Relaxed structures: UPbO4

The amount of S in UPbO4 was varied, by putting it in place of one O atom (2-fold site) in cells of 48 and 24 atoms. In each cell the atoms and the lattice relaxed.

UPbO4 (Pbcm), relaxed in HSE06:
{"group": "Pbcm", "cell": {"a": 5.588, "b": 7.979, "c": 8.249}, "sites": [["O", "4c", 0.1551, 0.75, 0], ["O", "4d", 0.1378, 0.041, 0.25], ["O", "8e", 0.2908, 0.0839, 0.578], ["Pb", "4d", 0.4919, 0.2039, 0.25], ["U", "4a", 0, 0, 0]]}

UPbO4 (Pbcm), relaxed in LDA+U:
{"group": "Pbcm", "cell": {"a": 5.435, "b": 7.92, "c": 8.164}, "sites": [["O", "4c", 0.1681, 0.75, 0], ["O", "4d", 0.14, 0.0397, 0.25], ["O", "8e", 0.3001, 0.0869, 0.5802], ["Pb", "4d", 0.4921, 0.7042, 0.25], ["U", "4a", 0, 0, 0]]}

UPbO4 (Pbcm), relaxed in PBEsol0:
{"group": "Pbcm", "cell": {"a": 5.498, "b": 7.909, "c": 8.17}, "sites": [["O", "4c", 0.1604, 0.75, 0], ["O", "4d", 0.1388, 0.0403, 0.25], ["O", "8e", 0.2938, 0.0853, 0.5786], ["Pb", "4d", 0.4995, 0.204, 0.25], ["U", "4a", 0, 0, 0]]}

S substituting for O (2-fold site) in UPbO4 (Pbcm), 3.12% S, relaxed in HSE06:
{"group": "C2", "cell": {"a": 16.253, "b": 11.347, "c": 11.494, "beta": 134.23}, "sites": [["O", "2a", 0, 0.2116, 0], ["O", "2b", 0, 0.0517, 0.5], ["O", "2b", 0, 0.5579, 0.5], ["O", "4c", 0.0125, 0.5531, 0.246], ["O", "4c", 0.0222, 0.0621, 0.252], ["O", "4c", 0.0461, 0.7727, 0.4221], ["O", "4c", 0.0489, 0.2712, 0.429], ["O", "4c", 0.1205, 0.267, 0.914], ["O", "4c", 0.1221, 0.9907, 0.0863], ["O", "4c", 0.1248, 0.4784, 0.0755], ["O", "4c", 0.1469, 0.7563, 0.9242], ["O", "4c", 0.1976, 0.481, 0.5712], ["O", "4c", 0.2036, 0.9805, 0.576], ["O", "4c", 0.2214, 0.1853, 0.7518], ["O", "4c", 0.2304, 0.6964, 0.7484], ["O", "4c", 0.2422, 0.0357, 0.9989], ["O", "4c", 0.2453, 0.6962, 0.4917], ["Pb", "4c", 0.0965, 0.3847, 0.2413], ["Pb", "4c", 0.1145, 0.8849, 0.277], ["Pb", "4c", 0.1451, 0.3631, 0.747], ["Pb", "4c", 0.1456, 0.8672, 0.7407], ["S", "2a", 0, 0.7365, 0], ["U", "4c", 0.1217, 0.1272, 0.0006], ["U", "4c", 0.1233, 0.6266, 0.4979], ["U", "4c", 0.1248, 0.1251, 0.5009], ["U", "4c", 0.1395, 0.6157, 0.9995]]}

S substituting for O (2-fold site) in UPbO4 (Pbcm), 3.12% S, relaxed in PBEsol:
{"group": "C2", "cell": {"a": 16.14, "b": 11.273, "c": 11.409, "beta": 134.25}, "sites": [["O", "2a", 0, 0.2122, 0], ["O", "2b", 0, 0.0494, 0.5], ["O", "2b", 0, 0.5548, 0.5], ["O", "4c", 0.0113, 0.5549, 0.2475], ["O", "4c", 0.0216, 0.0649, 0.2527], ["O", "4c", 0.0444, 0.7774, 0.4228], ["O", "4c", 0.0475, 0.276, 0.4297], ["O", "4c", 0.1201, 0.2711, 0.9118], ["O", "4c", 0.1221, 0.9863, 0.0886], ["O", "4c", 0.1225, 0.4739, 0.075], ["O", "4c", 0.1471, 0.7604, 0.9234], ["O", "4c", 0.1994, 0.4764, 0.5713], ["O", "4c", 0.206, 0.9765, 0.5762], ["O", "4c", 0.2222, 0.1827, 0.7516], ["O", "4c", 0.2316, 0.6939, 0.7478], ["O", "4c", 0.2414, 0.0341, 0.9988], ["O", "4c", 0.2453, 0.6988, 0.4917], ["Pb", "4c", 0.096, 0.3806, 0.2408], ["Pb", "4c", 0.1156, 0.8838, 0.2799], ["Pb", "4c", 0.1445, 0.3673, 0.7457], ["Pb", "4c", 0.1449, 0.8707, 0.7389], ["S", "2a", 0, 0.7348, 0], ["U", "4c", 0.1222, 0.1268, 0.0009], ["U", "4c", 0.1232, 0.6265, 0.4978], ["U", "4c", 0.1252, 0.1257, 0.5017], ["U", "4c", 0.1389, 0.6156, 0.9993]]}

S substituting for O (2-fold site) in UPbO4 (Pbcm), 3.12% S, relaxed in r2SCAN:
{"group": "C2", "cell": {"a": 16.235, "b": 11.343, "c": 11.486, "beta": 134.22}, "sites": [["O", "2a", 0, 0.2123, 0], ["O", "2b", 0, 0.0502, 0.5], ["O", "2b", 0, 0.5555, 0.5], ["O", "4c", 0.0119, 0.5534, 0.2472], ["O", "4c", 0.022, 0.0641, 0.2524], ["O", "4c", 0.0446, 0.7755, 0.4226], ["O", "4c", 0.048, 0.2746, 0.4301], ["O", "4c", 0.1207, 0.2697, 0.9128], ["O", "4c", 0.1216, 0.9882, 0.0875], ["O", "4c", 0.123, 0.4751, 0.075], ["O", "4c", 0.147, 0.7586, 0.9234], ["O", "4c", 0.1993, 0.4783, 0.5712], ["O", "4c", 0.2054, 0.9781, 0.5758], ["O", "4c", 0.2213, 0.1836, 0.7517], ["O", "4c", 0.231, 0.6954, 0.7479], ["O", "4c", 0.2417, 0.0346, 0.999], ["O", "4c", 0.2453, 0.6982, 0.4916], ["Pb", "4c", 0.0978, 0.3826, 0.2418], ["Pb", "4c", 0.1155, 0.8857, 0.2782], ["Pb", "4c", 0.1435, 0.3652, 0.7457], ["Pb", "4c", 0.1444, 0.8686, 0.7402], ["S", "2a", 0, 0.7344, 0], ["U", "4c", 0.122, 0.1272, 0.0009], ["U", "4c", 0.1232, 0.6265, 0.4977], ["U", "4c", 0.1252, 0.1257, 0.5017], ["U", "4c", 0.1391, 0.6152, 0.9993]]}

S substituting for O (2-fold site) in UPbO4 (Pbcm), 6.25% S, relaxed in HSE06:
24
Lattice="5.7592 0 0 0 8.2845 0.1414 0 0.146 8.2266" pbc="T T T"
S 4.396 2.071 0.035
U 0.094 4.322 0.084
O 1.152 6.213 0.106
O 1.574 3.485 0.78
O 4.315 7.364 0.823
O 0.78 0.312 2.026
O 5.016 4.621 2.136
Pb 3.048 5.863 2.25
Pb 2.695 1.734 2.262
O 1.633 3.632 3.608
O 4.044 7.715 3.644
O 5.006 2.144 4.149
U 5.729 4.237 4.207
O 0.7 6.286 4.219
U 5.729 8.335 4.232
O 1.633 0.656 4.69
O 4.044 4.857 4.795
Pb 2.695 2.554 6.035
Pb 3.048 6.71 6.189
O 0.78 3.976 6.272
O 5.016 7.951 6.302
O 1.574 0.803 7.517
O 4.315 5.209 7.615
U 0.094 8.251 8.355

S substituting for O (2-fold site) in UPbO4 (Pbcm), 6.25% S, relaxed in PBEsol:
24
Lattice="5.7197 0 0 0 8.212 0.1397 0 0.1441 8.1612" pbc="T T T"
S 4.408 2.053 0.035
U 0.098 4.28 0.084
O 1.162 6.159 0.105
O 1.622 3.429 0.782
O 4.237 7.297 0.83
O 0.745 0.287 2.032
O 5.016 4.561 2.129
Pb 2.697 1.718 2.269
Pb 2.978 5.811 2.254
O 1.672 3.54 3.584
O 3.956 7.604 3.629
O 4.918 2.125 4.116
U 5.684 4.198 4.17
O 0.741 6.231 4.185
U 5.684 8.264 4.201
O 1.672 0.71 4.647
O 3.956 4.858 4.741
Pb 2.697 2.532 5.962
Pb 2.978 6.651 6.116
O 0.745 3.963 6.199
O 5.016 7.901 6.242
O 1.622 0.821 7.449
O 4.237 5.165 7.541
U 0.098 8.182 8.287

S substituting for O (2-fold site) in UPbO4 (Pbcm), 6.25% S, relaxed in r2SCAN:
24
Lattice="5.7556 0 0 0 8.2665 0.1349 0 0.1393 8.2197" pbc="T T T"
S 4.431 2.067 0.034
U 0.098 4.31 0.081
O 1.163 6.2 0.101
O 1.614 3.457 0.776
O 4.279 7.345 0.824
O 0.765 0.293 2.04
O 5.034 4.605 2.138
Pb 2.692 1.739 2.272
Pb 3.021 5.865 2.254
O 1.662 3.572 3.606
O 4.003 7.66 3.647
O 4.964 2.136 4.144
U 5.721 4.224 4.197
O 0.733 6.27 4.211
U 5.721 8.315 4.225
O 1.662 0.701 4.681
O 4.003 4.879 4.775
Pb 2.692 2.533 6.015
O 0.765 3.98 6.247
Pb 3.021 6.674 6.168
O 5.034 7.934 6.284
O 1.614 0.816 7.511
O 4.279 5.194 7.598
U 0.098 8.229 8.341

S substituting for O (2-fold site) in UPbO4 (Pbcm), 6.25% S, relaxed in LDA+U:
24
Lattice="5.5858 0 0 0 8.2007 0.1476 0 0.1522 8.1383" pbc="T T T"
S 4.258 2.05 0.037
U 0.099 4.274 0.093
O 1.199 6.151 0.111
O 1.593 3.447 0.806
O 4.149 7.272 0.84
O 0.766 0.301 2.031
O 4.854 4.574 2.137
Pb 2.833 5.808 2.248
Pb 2.687 1.712 2.305
O 1.641 3.552 3.558
O 3.85 7.603 3.593
O 4.748 2.126 4.106
U 5.547 4.203 4.165
O 0.786 6.227 4.18
U 5.547 8.25 4.195
O 1.641 0.7 4.654
O 3.85 4.85 4.766
Pb 2.687 2.541 5.907
Pb 2.833 6.645 6.111
O 0.766 3.952 6.181
O 4.854 7.879 6.223
O 1.593 0.805 7.406
O 4.149 5.181 7.519
U 0.099 8.179 8.266

S substituting for O (2-fold site) in UPbO4 (Pbcm), 6.25% S, relaxed in PBEsol0:
24
Lattice="5.6587 0 0 0 8.2131 0.1365 0 0.1413 8.1428" pbc="T T T"
S 4.327 2.053 0.034
U 0.097 4.284 0.084
O 1.174 6.16 0.102
O 1.573 3.456 0.783
O 4.225 7.296 0.815
O 0.773 0.298 2.013
O 4.923 4.583 2.118
Pb 2.935 5.817 2.22
Pb 2.683 1.717 2.266
O 1.62 3.581 3.566
O 3.948 7.633 3.597
O 4.872 2.124 4.106
U 5.623 4.202 4.162
O 0.729 6.23 4.174
U 5.623 8.259 4.186
O 1.62 0.667 4.645
O 3.948 4.828 4.751
Pb 2.683 2.531 5.945
Pb 2.935 6.644 6.127
O 0.773 3.95 6.198
O 4.923 7.878 6.23
O 1.573 0.792 7.428
O 4.225 5.165 7.532
U 0.097 8.177 8.263
